Relaxed structures: Sc3InN4

A uniaxial stress strained Sc3InN4 along [0001]. Positive strain is tensile. Indices refer to the conventional cell of the ordered crystal (R-3m). On the cubic axes of the simpler crystal in which Sc and In aren't told apart, [0001] is of the type <111>. The atoms and the rest of the lattice relaxed, so that the only stress is the imposed one.

Sc3InN4 (R-3m), +0.8% uniaxial strain along [0001], relaxed in PBEsol (VASP):
{"group": "R-3m", "cell": {"a": 3.202, "c": 31.344}, "sites": [["In", "3b", 0, 0, 0.5], ["N", "6c", 0, 0, 0.1225], ["N", "6c", 0, 0, 0.3746], ["Sc", "3a", 0, 0, 0], ["Sc", "6c", 0, 0, 0.2506]]}

Sc3InN4 (R-3m), +1.6% uniaxial strain along [0001], relaxed in PBEsol (VASP):
{"group": "R-3m", "cell": {"a": 3.197, "c": 31.593}, "sites": [["In", "3b", 0, 0, 0.5], ["N", "6c", 0, 0, 0.1225], ["N", "6c", 0, 0, 0.3746], ["Sc", "3a", 0, 0, 0], ["Sc", "6c", 0, 0, 0.2506]]}

Sc3InN4 (R-3m), +2.4% uniaxial strain along [0001], relaxed in PBEsol (VASP):
{"group": "R-3m", "cell": {"a": 3.193, "c": 31.842}, "sites": [["In", "3b", 0, 0, 0.5], ["N", "6c", 0, 0, 0.1225], ["N", "6c", 0, 0, 0.3746], ["Sc", "3a", 0, 0, 0], ["Sc", "6c", 0, 0, 0.2507]]}

Sc3InN4 (R-3m), +2.4% uniaxial strain along [0001], other dimensions held, relaxed in PBEsol (VASP):
{"group": "R-3m", "cell": {"a": 3.207, "c": 31.842}, "sites": [["In", "3b", 0, 0, 0.5], ["N", "6c", 0, 0, 0.1225], ["N", "6c", 0, 0, 0.3746], ["Sc", "3a", 0, 0, 0], ["Sc", "6c", 0, 0, 0.2506]]}
